CsTlIBr2 (P4/mmm)

This crystal was derived from CsTlCl3 (P1) by replacing Cl by Br, then replacing 33.3% of the Br by I in an ordered pattern.

Method
The geometry is from PBE (GPAW, 550 eV cutoff) under symmetry constraints. Values from the machine-learned potential MACE-MPA-0 and RPBE (VASP) follow a separate relaxation.

Computing times, on virtual CPUs of a shared server
Method | k-points | One run
PBE (GPAW) | 7×7×7 | 3.3 min on 4 CPUs
RPBE (VASP) | 7×7×7 | not given
MACE-MPA-0 | n/a | under 1 s on 1 CPU
One run is the wall time to compute the 5-atom cell from scratch, at fixed geometry with those k-points, plus any analysis of its bands, orbitals and charges, which differs between methods.

A machine-learned potential finds that this structure, once disturbed, distorts and gains at least 16 meV per atom. The density of states is a broadened average over interpolated bands, and can be 20% or more from the value at the Fermi level itself. The formation energy's elemental references include the Br2 molecule and the I2 molecule.

Structure
The crystal is tetragonal (P4/mmm). Its primitive cell in extended XYZ format, in Å:
5
Lattice="4.36 0 4.36 4.1944 0 -4.1944 0 5.9318 0" pbc="T T T"
I 2.148 2.978 -2.148
Br 2.23 2.978 2.13
Br 4.328 0.012 0.032
Cs 0.05 0.012 -0.05
Tl 4.328 2.978 0.032

Stability
At 0 K, MACE-MPA-0 finds a vibration that is very soft or unstable.

Properties
Property | PBE | MACE-MPA-0 | RPBE
Formation energy (eV/atom) | −1.138 | −1.186 | n/a
Volume per atom (Å³) | 43.39 | 44.17 | 47.35
Bulk modulus (GPa) | n/a | 16 | n/a
Density of states within 0.4 eV of E_F (states/eV per atom) | 0.22 | n/a | 0.25

It has no band gap in PBE, and the states at the Fermi level are mainly Br p and Tl s. Local-orbital LDA in the program CP2K disagrees on the volume per atom, giving 38.88 Å³.